Relaxed structures: Ga6PAs5

In Ga6PAs5, every Ga atom was replaced by Al or In. Each began in the structure of Ga6PAs5, and the atoms and the lattice relaxed within its symmetry.

Al6PAs5 (P3m1), held on the lattice of Ga6PAs5, relaxed in PBE (VASP):
{"group": "P3m1", "cell": {"a": 4.022, "c": 19.89}, "sites": [["Al", "1b", "1/3", "2/3", 0.0043], ["Al", "1b", "1/3", "2/3", 0.3308], ["Al", "1b", "1/3", "2/3", 0.6674], ["Al", "1c", "2/3", "1/3", 0.1624], ["Al", "1c", "2/3", "1/3", 0.4991], ["Al", "1c", "2/3", "1/3", 0.8357], ["As", "1b", "1/3", "2/3", 0.4563], ["As", "1b", "1/3", "2/3", 0.7929], ["As", "1c", "2/3", "1/3", 0.288], ["As", "1c", "2/3", "1/3", 0.6246], ["As", "1c", "2/3", "1/3", 0.9612], ["P", "1b", "1/3", "2/3", 0.1251]]}
